Relaxed structures: NbRh

In NbRh, a fraction x of the Rh atoms was replaced by Cu. Every composition used one cell of 12 atoms with 6 of these sites, and the atoms and the lattice relaxed.

NbRh (P2/m), relaxed in vdW-DF3-opt2 (Quantum ESPRESSO):
{"group": "P2/m", "cell": {"a": 4.856, "b": 2.838, "c": 7.002, "beta": 103.95}, "sites": [["Nb", "1a", 0, 0, 0], ["Nb", "2m", 0.2525, 0, 0.6653], ["Rh", "1e", 0.5, 0.5, 0], ["Rh", "2n", 0.2564, 0.5, 0.3328]]}

Nb3CuRh2 (C2/m), relaxed in PBEsol (our DFT code):
{"group": "C2/m", "cell": {"a": 9.62, "b": 5.557, "c": 7.506, "beta": 115.64}, "sites": [["Cu", "4i", 0.219, 0, 0.6665], ["Nb", "4e", 0.25, 0.25, 0], ["Nb", "8j", 0.0349, 0.2521, 0.3298], ["Rh", "2a", 0, 0, 0], ["Rh", "2b", 0, 0.5, 0], ["Rh", "4i", 0.2153, 0.5, 0.6595]]}

Nb3CuRh2 (C2/m), relaxed in HSE06 (our DFT code):
{"group": "C2/m", "cell": {"a": 9.648, "b": 5.588, "c": 7.552, "beta": 116.05}, "sites": [["Cu", "4i", 0.2175, 0, 0.6652], ["Nb", "4e", 0.25, 0.25, 0], ["Nb", "8j", 0.0347, 0.2539, 0.3265], ["Rh", "2a", 0, 0, 0], ["Rh", "2b", 0, 0.5, 0], ["Rh", "4i", 0.214, 0.5, 0.6569]]}

Nb2CuRh (C2/m), relaxed in PBEsol (our DFT code):
{"group": "C2/m", "cell": {"a": 9.628, "b": 5.492, "c": 7.542, "beta": 116.38}, "sites": [["Cu", "2b", 0, 0.5, 0], ["Cu", "4i", 0.2203, 0.5, 0.6685], ["Nb", "4e", 0.25, 0.25, 0], ["Nb", "8j", 0.0346, 0.2483, 0.33], ["Rh", "2a", 0, 0, 0], ["Rh", "4i", 0.219, 0, 0.6646]]}

Nb2CuRh (C2/m), relaxed in vdW-DF3-opt2 (Quantum ESPRESSO):
{"group": "C2/m", "cell": {"a": 9.67, "b": 5.521, "c": 7.577, "beta": 116.39}, "sites": [["Cu", "2b", 0, 0.5, 0], ["Cu", "4i", 0.2199, 0.5, 0.6684], ["Nb", "4e", 0.25, 0.25, 0], ["Nb", "8j", 0.0345, 0.2485, 0.3298], ["Rh", "2a", 0, 0, 0], ["Rh", "4i", 0.219, 0, 0.6645]]}

Nb2CuRh (C2/m), relaxed in HSE06 (our DFT code):
{"group": "C2/m", "cell": {"a": 9.674, "b": 5.516, "c": 7.593, "beta": 116.61}, "sites": [["Cu", "2b", 0, 0.5, 0], ["Cu", "4i", 0.2191, 0.5, 0.6681], ["Nb", "4e", 0.25, 0.25, 0], ["Nb", "8j", 0.0353, 0.2463, 0.3289], ["Rh", "2a", 0, 0, 0], ["Rh", "4i", 0.2176, 0, 0.6635]]}

Nb6Cu5Rh (C2/m), relaxed in PBEsol (our DFT code):
{"group": "C2/m", "cell": {"a": 9.625, "b": 5.419, "c": 7.51, "beta": 116.35}, "sites": [["Cu", "2b", 0, 0.5, 0], ["Cu", "4i", 0.2239, 0, 0.6627], ["Cu", "4i", 0.2251, 0.5, 0.6644], ["Nb", "4e", 0.25, 0.25, 0], ["Nb", "8j", 0.0291, 0.2497, 0.3287], ["Rh", "2a", 0, 0, 0]]}

Nb6Cu5Rh (C2/m), relaxed in HSE06 (our DFT code):
{"group": "C2/m", "cell": {"a": 9.719, "b": 5.43, "c": 7.596, "beta": 116.55}, "sites": [["Cu", "2b", 0, 0.5, 0], ["Cu", "4i", 0.2236, 0, 0.661], ["Cu", "4i", 0.2254, 0.5, 0.6637], ["Nb", "4e", 0.25, 0.25, 0], ["Nb", "8j", 0.0271, 0.2488, 0.3257], ["Rh", "2a", 0, 0, 0]]}

NbCu (P2/m), relaxed in PBEsol (our DFT code):
{"group": "P2/m", "cell": {"a": 4.801, "b": 2.697, "c": 6.882, "beta": 102.66}, "sites": [["Cu", "1e", 0.5, 0.5, 0], ["Cu", "2n", 0.2852, 0.5, 0.3339], ["Nb", "1a", 0, 0, 0], ["Nb", "2m", 0.2323, 0, 0.6694]]}

NbCu (P2/m), relaxed in vdW-DF3-opt2 (Quantum ESPRESSO):
{"group": "P2/m", "cell": {"a": 4.812, "b": 2.719, "c": 6.897, "beta": 102.66}, "sites": [["Cu", "1e", 0.5, 0.5, 0], ["Cu", "2n", 0.2847, 0.5, 0.3338], ["Nb", "1a", 0, 0, 0], ["Nb", "2m", 0.2325, 0, 0.6693]]}

NbCu (P2/m), relaxed in HSE06 (our DFT code):
{"group": "P2/m", "cell": {"a": 4.852, "b": 2.696, "c": 6.996, "beta": 102.74}, "sites": [["Cu", "1e", 0.5, 0.5, 0], ["Cu", "2n", 0.2833, 0.5, 0.3341], ["Nb", "1a", 0, 0, 0], ["Nb", "2m", 0.2328, 0, 0.6688]]}
